Relaxed structures: Zr4CN

In Zr4CN, a fraction x of the Zr atoms was replaced by Ti. Every composition used one cell of 12 atoms with 8 of these sites, and the atoms and the lattice relaxed.

Zr4CN (Cmmm), relaxed in OFR2 (VASP):
{"group": "Cmmm", "cell": {"a": 7.666, "b": 7.695, "c": 3.339}, "sites": [["C", "2a", 0, 0, 0], ["N", "2c", 0, 0.5, 0.5], ["Zr", "4g", 0.2016, 0.5, 0], ["Zr", "4j", 0, 0.2049, 0.5]]}

Zr7TiC2N2 (Imm2), relaxed in PBEsol (our DFT code):
{"group": "Imm2", "cell": {"a": 6.578, "b": 7.678, "c": 7.472}, "sites": [["C", "2a", 0, 0, 0.002], ["C", "2b", 0, 0.5, 0.4867], ["N", "4c", 0.2413, 0.5, 0.0088], ["Ti", "2b", 0, 0.5, 0.1978], ["Zr", "2a", 0, 0, 0.3003], ["Zr", "2a", 0, 0, 0.7017], ["Zr", "2b", 0, 0.5, 0.7968], ["Zr", "8e", 0.2498, 0.2944, 0.4993]]}

Zr7TiC2N2 (Imm2), relaxed in OFR2 (VASP):
{"group": "Imm2", "cell": {"a": 6.615, "b": 7.71, "c": 7.505}, "sites": [["C", "2a", 0, 0, 0.0014], ["C", "2b", 0, 0.5, 0.4865], ["N", "4c", 0.2408, 0.5, 0.0092], ["Ti", "2b", 0, 0.5, 0.1976], ["Zr", "2a", 0, 0, 0.3001], ["Zr", "2a", 0, 0, 0.7011], ["Zr", "2b", 0, 0.5, 0.7969], ["Zr", "8e", 0.2496, 0.2943, 0.4995]]}

Zr2Ti2CN (Cmmm), relaxed in r2SCAN (our DFT code):
{"group": "Cmmm", "cell": {"a": 7.01, "b": 7.726, "c": 3.232}, "sites": [["C", "2a", 0, 0, 0], ["N", "2c", 0, 0.5, 0.5], ["Ti", "4h", 0.1998, 0, 0.5], ["Zr", "4i", 0, 0.2944, 0]]}

Zr2Ti2CN (Cmmm), relaxed in PBEsol (our DFT code):
{"group": "Cmmm", "cell": {"a": 6.952, "b": 7.669, "c": 3.205}, "sites": [["C", "2a", 0, 0, 0], ["N", "2c", 0, 0.5, 0.5], ["Ti", "4h", 0.2004, 0, 0.5], ["Zr", "4i", 0, 0.2946, 0]]}

Zr2Ti2CN (Cmmm), relaxed in OFR2 (VASP):
{"group": "Cmmm", "cell": {"a": 6.986, "b": 7.699, "c": 3.22}, "sites": [["C", "2a", 0, 0, 0], ["N", "2c", 0, 0.5, 0.5], ["Ti", "4h", 0.2004, 0, 0.5], ["Zr", "4i", 0, 0.2944, 0]]}

Zr2Ti2CN (Cmmm), relaxed in HSE06 (our DFT code):
{"group": "Cmmm", "cell": {"a": 6.979, "b": 7.693, "c": 3.212}, "sites": [["C", "2a", 0, 0, 0], ["N", "2c", 0, 0.5, 0.5], ["Ti", "4h", 0.1995, 0, 0.5], ["Zr", "4i", 0, 0.2945, 0]]}

ZrTi7C2N2 (Imm2), relaxed in PBEsol (our DFT code):
{"group": "Imm2", "cell": {"a": 6.188, "b": 6.981, "c": 7.168}, "sites": [["C", "2a", 0, 0, 0.9866], ["C", "2b", 0, 0.5, 0.5023], ["N", "4c", 0.2423, 0.5, 0.0081], ["Ti", "2a", 0, 0, 0.699], ["Ti", "2b", 0, 0.5, 0.2038], ["Ti", "2b", 0, 0.5, 0.7999], ["Ti", "8e", 0.2499, 0.2969, 0.4992], ["Zr", "2a", 0, 0, 0.2951]]}

ZrTi7C2N2 (Imm2), relaxed in OFR2 (VASP):
{"group": "Imm2", "cell": {"a": 6.217, "b": 7.012, "c": 7.197}, "sites": [["C", "2a", 0, 0, 0.9864], ["C", "2b", 0, 0.5, 0.5017], ["N", "4c", 0.2421, 0.5, 0.0084], ["Ti", "2a", 0, 0, 0.6992], ["Ti", "2b", 0, 0.5, 0.2036], ["Ti", "2b", 0, 0.5, 0.7991], ["Ti", "8e", 0.2497, 0.2966, 0.4996], ["Zr", "2a", 0, 0, 0.2949]]}

Ti4CN (Cmmm), relaxed in OFR2 (VASP):
{"group": "Cmmm", "cell": {"a": 7.01, "b": 7.017, "c": 3.07}, "sites": [["C", "2a", 0, 0, 0], ["N", "2c", 0, 0.5, 0.5], ["Ti", "4g", 0.201, 0.5, 0], ["Ti", "4j", 0, 0.2044, 0.5]]}

Ti4CN (Cmmm), relaxed in HSE06 (our DFT code):
{"group": "Cmmm", "cell": {"a": 6.988, "b": 7.002, "c": 3.057}, "sites": [["C", "2a", 0, 0, 0], ["N", "2c", 0, 0.5, 0.5], ["Ti", "4g", 0.2007, 0.5, 0], ["Ti", "4j", 0, 0.2036, 0.5]]}
